Relaxed structures: In4NPAs2

In In4NPAs2, one P atom in 4 was replaced by O or Sb. All runs used one cell of 32 atoms, in which the atoms and the lattice relaxed.

In4NPAs2 (Pm), relaxed in r2SCAN:
{"group": "Pm", "cell": {"a": 6.682, "b": 4.064, "c": 7.091, "beta": 90.38}, "sites": [["As", "1b", 0.3771, 0.5, 0.8207], ["As", "1b", 0.8714, 0.5, 0.1622], ["In", "1a", 0.5533, 0, 0.6638], ["In", "1a", 0.989, 0, 0.3712], ["In", "1b", 0.48, 0.5, 0.1723], ["In", "1b", 0.9787, 0.5, 0.7947], ["N", "1a", 0.8806, 0, 0.6646], ["P", "1a", 0.3699, 0, 0.3505]]}

In4NPAs2 (Pm), relaxed in PBEsol:
{"group": "Pm", "cell": {"a": 6.653, "b": 4.047, "c": 7.064, "beta": 90.45}, "sites": [["As", "1b", 0.3771, 0.5, 0.8206], ["As", "1b", 0.8714, 0.5, 0.1612], ["In", "1a", 0.5542, 0, 0.6642], ["In", "1a", 0.9886, 0, 0.3713], ["In", "1b", 0.4792, 0.5, 0.1728], ["In", "1b", 0.9785, 0.5, 0.7936], ["N", "1a", 0.8814, 0, 0.6647], ["P", "1a", 0.3696, 0, 0.3516]]}

In4NPAs2 (Pm), relaxed in r2SCAN+D4:
{"group": "Pm", "cell": {"a": 6.661, "b": 4.05, "c": 7.067, "beta": 90.39}, "sites": [["As", "1b", 0.3767, 0.5, 0.8206], ["As", "1b", 0.8715, 0.5, 0.1618], ["In", "1a", 0.5535, 0, 0.6641], ["In", "1a", 0.989, 0, 0.3711], ["In", "1b", 0.4799, 0.5, 0.1722], ["In", "1b", 0.9786, 0.5, 0.7946], ["N", "1a", 0.8809, 0, 0.6649], ["P", "1a", 0.3699, 0, 0.3507]]}

In4NPAs2 (Pm), relaxed in HSE06:
{"group": "Pm", "cell": {"a": 6.671, "b": 4.061, "c": 7.085, "beta": 90.39}, "sites": [["As", "1b", 0.3774, 0.5, 0.8206], ["As", "1b", 0.8714, 0.5, 0.1623], ["In", "1a", 0.5537, 0, 0.6636], ["In", "1a", 0.9889, 0, 0.3716], ["In", "1b", 0.4797, 0.5, 0.1725], ["In", "1b", 0.9786, 0.5, 0.7946], ["N", "1a", 0.8805, 0, 0.6642], ["P", "1a", 0.3699, 0, 0.3506]]}

In4NPAs2 (Pm), relaxed in HISS+SOC:
{"group": "Pm", "cell": {"a": 6.627, "b": 4.03, "c": 7.029, "beta": 90.39}, "sites": [["As", "1b", 0.377, 0.5, 0.8208], ["As", "1b", 0.8714, 0.5, 0.1621], ["In", "1a", 0.5535, 0, 0.6641], ["In", "1a", 0.9892, 0, 0.3713], ["In", "1b", 0.4801, 0.5, 0.1727], ["In", "1b", 0.9787, 0.5, 0.7946], ["N", "1a", 0.8801, 0, 0.6638], ["P", "1a", 0.37, 0, 0.3507]]}

O substituting for P in In4NPAs2 (Pm), 1 in 4, relaxed in r2SCAN:
32
Lattice="-6.6086 0 6.9902 6.6351 0 7.0152 -6.6219 8.1019 -0.0125" pbc="T T T"
As -4.135 6.082 1.324
In -2.982 3.979 2.3
N -0.672 0 2.36
In 0.131 0 4.392
In -6.715 4.002 4.371
In -0.093 4.099 4.383
P -4.164 4.051 4.548
P -4.102 0 4.572
O 2.467 0 4.564
In 3.086 1.865 5.676
In -3.536 6.237 5.663
In -3.328 2.022 5.839
As -0.699 2.016 5.847
In -9.95 6.08 5.827
As -7.321 6.086 5.835
As -0.923 6.121 5.823
As 2.48 1.929 8.204
As -4.142 6.173 8.192
As -4.122 2.02 8.327
In -6.787 2.042 8.414
In -0.165 6.06 8.426
In -0.194 2.009 8.498
In -6.816 6.093 8.486
N -7.416 4.045 9.308
In -2.969 4.123 9.302
N -0.795 4.057 9.32
N -0.866 0 9.413
In 3.773 0 9.395
In -3.038 0 9.537
In 0.013 0 11.414
P -4.151 4.051 11.551
As -0.91 1.981 12.826

O substituting for P in In4NPAs2 (Pm), 1 in 4, relaxed in PBEsol:
32
Lattice="-6.5738 0 6.961 6.6033 0 6.9888 -6.5885 8.0737 -0.0139" pbc="T T T"
As -4.111 6.057 1.32
N -0.653 0 2.345
In -2.964 3.958 2.286
In 0.134 0 4.374
In -6.682 3.981 4.351
In -0.094 4.092 4.365
P -4.075 0 4.549
O 2.445 0 4.539
P -4.143 4.029 4.524
In 3.051 1.86 5.648
In -3.537 6.213 5.634
In -3.303 2.013 5.815
As -0.68 2.013 5.828
In -9.892 6.061 5.801
As -7.269 6.061 5.814
As -0.928 6.101 5.805
As 2.466 1.914 8.177
As -4.123 6.16 8.163
As -4.097 2.017 8.295
In -6.749 2.037 8.377
In -0.161 6.037 8.391
In -0.197 1.998 8.473
In -6.785 6.075 8.459
N -7.372 4.031 9.265
N -0.784 4.043 9.279
In -2.95 4.116 9.261
N -0.859 0 9.377
In 3.771 0 9.36
In -3.023 0 9.502
In 0.017 0 11.373
P -4.128 4.045 11.499
As -0.913 1.973 12.78

O substituting for P in In4NPAs2 (Pm), 1 in 4, relaxed in r2SCAN+D4:
32
Lattice="-6.5864 0 6.964 6.615 0 6.9909 -6.6007 8.0755 -0.0134" pbc="T T T"
As -4.124 6.063 1.321
N -0.665 0 2.348
In -2.973 3.963 2.289
In 0.135 0 4.374
In -6.693 3.988 4.354
In -0.092 4.088 4.368
O 2.458 0 4.547
P -4.15 4.035 4.531
P -4.086 0 4.556
In -3.528 6.216 5.642
In 3.073 1.86 5.655
In -3.313 2.015 5.821
As -0.692 2.009 5.827
In -9.914 6.06 5.807
As -7.292 6.067 5.814
As -0.922 6.102 5.804
As 2.47 1.92 8.176
As -4.131 6.155 8.162
As -4.109 2.013 8.298
In -6.764 2.036 8.38
In -0.164 6.039 8.394
In -0.194 2.001 8.469
In -6.795 6.074 8.455
N -7.39 4.032 9.27
N -0.789 4.044 9.284
In -2.958 4.112 9.266
N -0.861 0 9.377
In 3.766 0 9.361
In -3.027 0 9.503
In 0.017 0 11.373
P -4.136 4.04 11.509
As -0.908 1.974 12.781

Sb substituting for P in In4NPAs2 (Pm), 1 in 4, relaxed in r2SCAN:
32
Lattice="-6.7031 0 7.1196 6.7532 0 7.1669 -6.7282 8.1825 -0.0236" pbc="T T T"
As -4.183 6.128 1.235
N -0.864 0 2.375
In -2.971 4.133 2.421
In -0.257 0 4.497
In -6.773 4.114 4.466
In -0.045 4.069 4.489
P -4.251 0 4.604
P -4.223 4.086 4.619
Sb 2.498 0 4.661
In -3.531 2.042 5.874
In -10.259 6.141 5.85
As -0.908 2.07 5.991
In 3.334 2.195 6.031
In -3.394 5.988 6.007
As -7.636 6.112 5.967
As -0.784 6.119 5.988
As -4.158 2.055 8.378
As 2.576 2.101 8.488
As -4.152 6.081 8.464
In -6.837 2.031 8.602
In -0.089 2.063 8.587
In -6.817 6.119 8.563
In -0.109 6.151 8.625
In -2.888 0 9.374
N -0.707 0 9.487
In 3.7 0 9.523
N -7.485 4.091 9.521
N -0.757 4.092 9.545
In -2.946 4.049 9.564
In -0.064 0 11.61
P -4.198 4.097 11.762
As -0.759 2.063 13.131

Sb substituting for P in In4NPAs2 (Pm), 1 in 4, relaxed in PBEsol:
32
Lattice="-6.6701 0 7.0903 6.7276 0 7.1447 -6.6989 8.1421 -0.0272" pbc="T T T"
As -4.166 6.097 1.227
N -0.855 0 2.368
In -2.948 4.116 2.407
In -6.742 4.096 4.445
In -0.262 0 4.486
In -0.043 4.046 4.472
P -4.235 0 4.575
Sb 2.488 0 4.634
P -4.204 4.073 4.59
In -3.525 2.034 5.844
In -10.224 6.108 5.817
As -0.907 2.062 5.978
In 3.325 2.183 6.011
In -3.374 5.959 5.984
As -7.606 6.08 5.951
As -0.77 6.089 5.974
As -4.137 2.045 8.345
As -4.13 6.048 8.434
As 2.569 2.094 8.461
In -6.784 6.088 8.536
In -6.805 2.02 8.58
In -0.085 2.054 8.563
In -0.106 6.123 8.607
In -2.862 0 9.327
N -0.691 0 9.449
In 3.694 0 9.486
In -2.919 4.026 9.524
N -7.44 4.07 9.482
N -0.741 4.072 9.509
In -0.063 0 11.565
P -4.175 4.07 11.708
As -0.741 2.053 13.092

Sb substituting for P in In4NPAs2 (Pm), 1 in 4, relaxed in r2SCAN+D4:
32
Lattice="-6.6805 0 7.0945 6.7328 0 7.1439 -6.7067 8.1514 -0.0247" pbc="T T T"
As -4.173 6.104 1.23
N -0.859 0 2.365
In -2.96 4.119 2.41
In -6.75 4.099 4.45
In -0.257 0 4.484
In -0.043 4.053 4.475
P -4.238 0 4.585
Sb 2.49 0 4.643
P -4.209 4.071 4.601
In -10.227 6.118 5.829
In -3.521 2.034 5.854
As -7.611 6.088 5.949
As -0.905 2.063 5.974
In 3.326 2.187 6.013
In -3.38 5.965 5.988
As -0.778 6.096 5.971
As -4.147 2.047 8.35
As -4.14 6.057 8.436
As 2.567 2.094 8.461
In -6.794 6.096 8.534
In -6.815 2.023 8.574
In -0.087 2.056 8.559
In -0.108 6.129 8.599
In -2.876 0 9.338
N -0.7 0 9.452
In 3.691 0 9.489
In -2.933 4.033 9.53
N -7.457 4.075 9.486
N -0.75 4.077 9.511
In -0.063 0 11.571
P -4.183 4.08 11.72
As -0.752 2.055 13.09

Sb substituting for P in In4NPAs2 (Pm), 1 in 4, relaxed in HSE06:
32
Lattice="-6.6924 0 7.1127 6.7436 0 7.1611 -6.718 8.1726 -0.0242" pbc="T T T"
As -4.175 6.12 1.236
N -0.863 0 2.376
In -2.964 4.126 2.419
In -0.255 0 4.49
In -6.763 4.109 4.458
In -0.045 4.064 4.482
P -4.245 0 4.599
P -4.216 4.08 4.613
Sb 2.494 0 4.655
In -10.244 6.134 5.844
In -3.526 2.039 5.868
As -0.905 2.067 5.985
In 3.327 2.192 6.023
In -3.391 5.981 5.999
As -7.623 6.105 5.961
As -0.783 6.112 5.982
As -4.149 2.052 8.372
As 2.574 2.097 8.479
As -4.144 6.075 8.455
In -6.826 2.028 8.594
In -0.089 2.061 8.581
In -6.807 6.112 8.556
In -0.108 6.144 8.618
In -2.881 0 9.367
N -0.707 0 9.482
In 3.699 0 9.517
N -7.474 4.085 9.515
N -0.756 4.088 9.54
In -2.938 4.047 9.556
In -0.064 0 11.597
P -4.191 4.093 11.75
As -0.758 2.061 13.119

Sb substituting for P in In4NPAs2 (Pm), 1 in 4, relaxed in HISS+SOC:
32
Lattice="-6.6486 0 7.055 6.6999 0 7.1034 -6.6743 8.1118 -0.0242" pbc="T T T"
As -4.151 6.075 1.228
N -0.859 0 2.357
In -2.947 4.094 2.397
In -0.042 4.035 4.446
In -6.716 4.077 4.421
In -0.25 0 4.454
P -4.215 0 4.566
Sb 2.478 0 4.616
P -4.188 4.047 4.578
In -3.497 2.023 5.823
In -10.171 6.088 5.799
As -0.896 2.053 5.935
In -3.368 5.937 5.949
As -7.57 6.059 5.911
As -0.78 6.067 5.933
In 3.306 2.175 5.973
As -4.125 2.037 8.307
As 2.554 2.081 8.41
As -4.12 6.031 8.386
In -6.783 2.013 8.522
In -0.089 2.046 8.511
In -6.763 6.066 8.486
In -0.108 6.099 8.546
In -2.862 0 9.289
N -0.705 0 9.407
In 3.675 0 9.44
N -7.429 4.054 9.438
In -2.921 4.018 9.477
N -0.754 4.058 9.463
In -0.058 0 11.505
P -4.162 4.065 11.657
As -0.755 2.045 13.012
